Relaxed structures: TaGe2

In TaGe2, a fraction x of the Ge atoms was replaced by Si. Every composition used one cell of 6 atoms with 4 of these sites, and the atoms and the lattice relaxed.

TaGe2 (Fmmm), relaxed in r2SCAN:
{"group": "Fmmm", "cell": {"a": 4.775, "b": 4.781, "c": 8.458}, "sites": [["Ge", "8i", 0, 0, 0.3362], ["Ta", "4a", 0, 0, 0]]}

TaGe2 (Fmmm), relaxed in PBEsol:
{"group": "Fmmm", "cell": {"a": 4.748, "b": 4.753, "c": 8.439}, "sites": [["Ge", "8i", 0, 0, 0.3359], ["Ta", "4a", 0, 0, 0]]}

TaGe2 (Fmmm), relaxed in HSE06:
{"group": "Fmmm", "cell": {"a": 4.768, "b": 4.774, "c": 8.445}, "sites": [["Ge", "8i", 0, 0, 0.336], ["Ta", "4a", 0, 0, 0]]}

Ta2SiGe3 (Amm2), relaxed in r2SCAN:
{"group": "Amm2", "cell": {"a": 4.743, "b": 4.741, "c": 8.376}, "sites": [["Ge", "2a", 0, 0, 0.3345], ["Ge", "2a", 0, 0, 0.6664], ["Ge", "2b", 0.5, 0, 0.1643], ["Si", "2b", 0.5, 0, 0.8376], ["Ta", "2a", 0, 0, 0.9975], ["Ta", "2b", 0.5, 0, 0.4997]]}

Ta2SiGe3 (Amm2), relaxed in PBEsol:
{"group": "Amm2", "cell": {"a": 4.717, "b": 4.715, "c": 8.365}, "sites": [["Ge", "2a", 0, 0, 0.3336], ["Ge", "2a", 0, 0, 0.6656], ["Ge", "2b", 0.5, 0, 0.8353], ["Si", "2b", 0.5, 0, 0.1629], ["Ta", "2a", 0, 0, 0.0024], ["Ta", "2b", 0.5, 0, 0.5002]]}

Ta2SiGe3 (Amm2), relaxed in HSE06:
{"group": "Amm2", "cell": {"a": 4.736, "b": 4.732, "c": 8.372}, "sites": [["Ge", "2a", 0, 0, 0.3335], ["Ge", "2a", 0, 0, 0.6655], ["Ge", "2b", 0.5, 0, 0.8353], ["Si", "2b", 0.5, 0, 0.1626], ["Ta", "2a", 0, 0, 0.0026], ["Ta", "2b", 0.5, 0, 0.5004]]}

TaSiGe (Fmm2), relaxed in r2SCAN:
{"group": "Fmm2", "cell": {"a": 4.702, "b": 4.703, "c": 8.3}, "sites": [["Ge", "4a", 0, 0, 0.3331], ["Si", "4a", 0, 0, 0.6644], ["Ta", "4a", 0, 0, 0.0025]]}

TaSiGe (Fmm2), relaxed in PBEsol:
{"group": "Fmm2", "cell": {"a": 4.678, "b": 4.68, "c": 8.294}, "sites": [["Ge", "4a", 0, 0, 0.333], ["Si", "4a", 0, 0, 0.6646], ["Ta", "4a", 0, 0, 0.0024]]}

TaSiGe (Fmm2), relaxed in HSE06:
{"group": "Fmm2", "cell": {"a": 4.692, "b": 4.697, "c": 8.303}, "sites": [["Ge", "4a", 0, 0, 0.3328], ["Si", "4a", 0, 0, 0.6645], ["Ta", "4a", 0, 0, 0.0026]]}

Ta2Si3Ge (Amm2), relaxed in r2SCAN:
{"group": "Amm2", "cell": {"a": 4.664, "b": 4.665, "c": 8.219}, "sites": [["Ge", "2b", 0.5, 0, 0.1684], ["Si", "2a", 0, 0, 0.3352], ["Si", "2a", 0, 0, 0.6664], ["Si", "2b", 0.5, 0, 0.8323], ["Ta", "2a", 0, 0, 0.9976], ["Ta", "2b", 0.5, 0, 0.5001]]}

Ta2Si3Ge (Amm2), relaxed in HSE06:
{"group": "Amm2", "cell": {"a": 4.657, "b": 4.655, "c": 8.228}, "sites": [["Ge", "2b", 0.5, 0, 0.8313], ["Si", "2a", 0, 0, 0.3331], ["Si", "2a", 0, 0, 0.6653], ["Si", "2b", 0.5, 0, 0.1679], ["Ta", "2a", 0, 0, 0.0024], ["Ta", "2b", 0.5, 0, 0.5]]}

TaSi2 (started in I4/mmm), relaxed in HSE06:
{"group": "Fmmm", "cell": {"a": 4.614, "b": 4.617, "c": 8.16}, "sites": [["Si", "8i", 0, 0, 0.3314], ["Ta", "4a", 0, 0, 0]]}
